Relaxed structures: K2CaC2O6

In K2CaC2O6, every Ca atom was replaced by Mg, Zn or Sr. Each began in the structure of K2CaC2O6, and the atoms and the lattice relaxed within its symmetry.

K2CaC2O6 (R-3m), relaxed in LDA+U (VASP):
{"group": "R-3m", "cell": {"a": 5.304, "c": 17.38}, "sites": [["C", "6c", 0, 0, 0.4141], ["Ca", "3a", 0, 0, 0], ["K", "6c", 0, 0, 0.2081], ["O", "18h", 0.0529, 0.5264, 0.2521]]}

K2MgC2O6 (R-3m), relaxed in LDA+U (VASP):
{"group": "R-3m", "cell": {"a": 5.097, "c": 16.534}, "sites": [["C", "6c", 0, 0, 0.4055], ["K", "6c", 0, 0, 0.2103], ["Mg", "3a", 0, 0, 0], ["O", "18h", 0.0415, 0.5207, 0.26]]}

K2ZnC2O6 (R-3m), relaxed in LDA+U (VASP):
{"group": "R-3m", "cell": {"a": 5.032, "c": 16.463}, "sites": [["C", "6c", 0, 0, 0.4035], ["K", "6c", 0, 0, 0.2095], ["O", "18h", 0.0374, 0.5187, 0.2612], ["Zn", "3a", 0, 0, 0]]}

K2SrC2O6 (R-3m), relaxed in PBEsol (GPAW):
{"group": "R-3m", "cell": {"a": 5.442, "c": 19.004}, "sites": [["C", "6c", 0, 0, 0.418], ["K", "6c", 0, 0, 0.204], ["O", "18h", 0.0588, 0.5294, 0.2485], ["Sr", "3a", 0, 0, 0]]}

K2SrC2O6 (R-3m), relaxed in LDA+U (VASP):
{"group": "R-3m", "cell": {"a": 5.372, "c": 18.485}, "sites": [["C", "6c", 0, 0, 0.4198], ["K", "6c", 0, 0, 0.2023], ["O", "18h", 0.0563, 0.5281, 0.2467], ["Sr", "3a", 0, 0, 0]]}

K2SrC2O6 (R-3m), held on the lattice of K2CaC2O6, relaxed in PBEsol (GPAW):
{"group": "R-3m", "cell": {"a": 5.366, "c": 18.005}, "sites": [["C", "6c", 0, 0, 0.4202], ["K", "6c", 0, 0, 0.2054], ["O", "18h", 0.056, 0.528, 0.2463], ["Sr", "3a", 0, 0, 0]]}

K2SrC2O6 (R-3m), held on the lattice of K2CaC2O6, relaxed in LDA+U (VASP):
{"group": "R-3m", "cell": {"a": 5.307, "c": 17.363}, "sites": [["C", "6c", 0, 0, 0.4215], ["K", "6c", 0, 0, 0.2063], ["O", "18h", 0.0543, 0.5271, 0.245], ["Sr", "3a", 0, 0, 0]]}
